Relaxed structures: MgZnO2

One point defect at a time was put into MgZnO2: Zn-on-Mg antisite (site 2 of 2); Mg-on-Zn antisite (site 1 of 2). The perfect cell has 32 atoms. Its lattice was held, and the atoms relaxed.

A neutral Zn-on-Mg antisite (site 2 of 2) in MgZnO2 (P3m1), 32-atom cell, relaxed in PBEsol (VASP):
{"group": "P3m1", "cell": {"a": 6.528, "c": 10.288}, "sites": [["Mg", "1c", "2/3", "1/3", 0.2467], ["Mg", "3d", 0.1661, 0.3321, 0.2468], ["Mg", "3d", 0.501, 0.002, 0.4978], ["O", "1a", 0, 0, 0.1921], ["O", "1a", 0, 0, 0.6908], ["O", "1c", "2/3", "1/3", 0.4393], ["O", "1c", "2/3", "1/3", 0.9436], ["O", "3d", 0.0003, 0.5001, 0.194], ["O", "3d", 0.1668, 0.3337, 0.9426], ["O", "3d", 0.1678, 0.3356, 0.4395], ["O", "3d", 0.5002, 0.0004, 0.6905], ["Zn", "1a", 0, 0, 0.4958], ["Zn", "1a", 0, 0, 0.9998], ["Zn", "1c", "2/3", "1/3", 0.7504], ["Zn", "3d", 0.0004, 0.5002, 0.0011], ["Zn", "3d", 0.1669, 0.3339, 0.7491]]}

A neutral Mg-on-Zn antisite (site 1 of 2) in MgZnO2 (P3m1), 32-atom cell, relaxed in PBEsol (VASP):
{"group": "P3m1", "cell": {"a": 6.528, "c": 10.288}, "sites": [["Mg", "1a", 0, 0, 0.4987], ["Mg", "1a", 0, 0, 0.9977], ["Mg", "1c", "2/3", "1/3", 0.2464], ["Mg", "3d", 0.1659, 0.3319, 0.2474], ["Mg", "3d", 0.5001, 0.0003, 0.4965], ["O", "1a", 0, 0, 0.19], ["O", "1a", 0, 0, 0.6924], ["O", "1c", "2/3", "1/3", 0.4393], ["O", "1c", "2/3", "1/3", 0.9436], ["O", "3d", 0.0004, 0.5002, 0.1941], ["O", "3d", 0.1663, 0.3326, 0.4401], ["O", "3d", 0.1665, 0.3331, 0.943], ["O", "3d", 0.5002, 0.0005, 0.6898], ["Zn", "1c", "2/3", "1/3", 0.7501], ["Zn", "3d", 0.0018, 0.5009, 0.0009], ["Zn", "3d", 0.1677, 0.3355, 0.7497]]}
